Relaxed structures: In2GaAlP4

In In2GaAlP4, one Al atom in 4 was replaced by Zn, Cd or Hg. All runs used one cell of 32 atoms, in which the atoms and the lattice relaxed.

In2GaAlP4 (R3m), relaxed in PBE (VASP):
{"group": "R3m", "cell": {"a": 4.051, "c": 39.777}, "sites": [["Al", "3a", 0, 0, 0.7501], ["Ga", "3a", 0, 0, 0.2499], ["In", "3a", 0, 0, 0.4996], ["In", "3a", 0, 0, 0.9999], ["P", "3a", 0, 0, 0.1901], ["P", "3a", 0, 0, 0.4347], ["P", "3a", 0, 0, 0.6905], ["P", "3a", 0, 0, 0.9352]]}

Zn substituting for Al in In2GaAlP4 (R3m), 1 in 4, relaxed in PBE (VASP):
{"group": "R3m", "cell": {"a": 8.077, "c": 39.927}, "sites": [["Al", "9b", 0.0041, 0.502, 0.7509], ["Ga", "3a", 0, 0, 0.2499], ["Ga", "9b", 0.1668, 0.3335, 0.583], ["In", "3a", 0, 0, 0], ["In", "3a", 0, 0, 0.499], ["In", "9b", 0.1676, 0.3353, 0.8317], ["In", "9b", 0.1683, 0.3366, 0.333], ["P", "3a", 0, 0, 0.1907], ["P", "3a", 0, 0, 0.4346], ["P", "3a", 0, 0, 0.6913], ["P", "3a", 0, 0, 0.9354], ["P", "9b", 0.0003, 0.5001, 0.9351], ["P", "9b", 0.1668, 0.3336, 0.768], ["P", "9b", 0.1672, 0.3344, 0.5235], ["P", "9b", 0.1672, 0.3345, 0.0243], ["Zn", "3a", 0, 0, 0.7509]]}

Cd substituting for Al in In2GaAlP4 (R3m), 1 in 4, relaxed in PBE (VASP):
{"group": "R3m", "cell": {"a": 8.122, "c": 40.073}, "sites": [["Al", "9b", 0.0028, 0.5014, 0.7507], ["Cd", "3a", 0, 0, 0.7507], ["Ga", "3a", 0, 0, 0.2499], ["Ga", "9b", 0.1668, 0.3337, 0.583], ["In", "3a", 0, 0, 0.0002], ["In", "3a", 0, 0, 0.4992], ["In", "9b", 0.0006, 0.5003, 0.999], ["In", "9b", 0.1683, 0.3367, 0.8327], ["P", "3a", 0, 0, 0.1913], ["P", "3a", 0, 0, 0.4347], ["P", "3a", 0, 0, 0.6875], ["P", "3a", 0, 0, 0.9354], ["P", "9b", 0.0013, 0.5007, 0.9347], ["P", "9b", 0.167, 0.334, 0.5235], ["P", "9b", 0.1672, 0.3344, 0.0242], ["P", "9b", 0.1744, 0.3489, 0.7693]]}

Hg substituting for Al in In2GaAlP4 (R3m), 1 in 4, spin-polarized, relaxed in PBE (VASP):
{"group": "R3m", "cell": {"a": 8.122, "c": 40.088}, "sites": [["Al", "9b", 0.0016, 0.5008, 0.7504], ["Ga", "3a", 0, 0, 0.25], ["Ga", "9b", 0.1668, 0.3337, 0.583], ["Hg", "3a", 0, 0, 0.7506], ["In", "3a", 0, 0, 0.0001], ["In", "3a", 0, 0, 0.4993], ["In", "9b", 0.0009, 0.5005, 0.999], ["In", "9b", 0.1683, 0.3365, 0.8329], ["P", "3a", 0, 0, 0.1914], ["P", "3a", 0, 0, 0.4348], ["P", "3a", 0, 0, 0.6875], ["P", "3a", 0, 0, 0.9354], ["P", "9b", 0.0012, 0.5006, 0.9347], ["P", "9b", 0.1669, 0.3338, 0.5234], ["P", "9b", 0.1671, 0.3343, 0.0241], ["P", "9b", 0.1748, 0.3495, 0.7695]]}
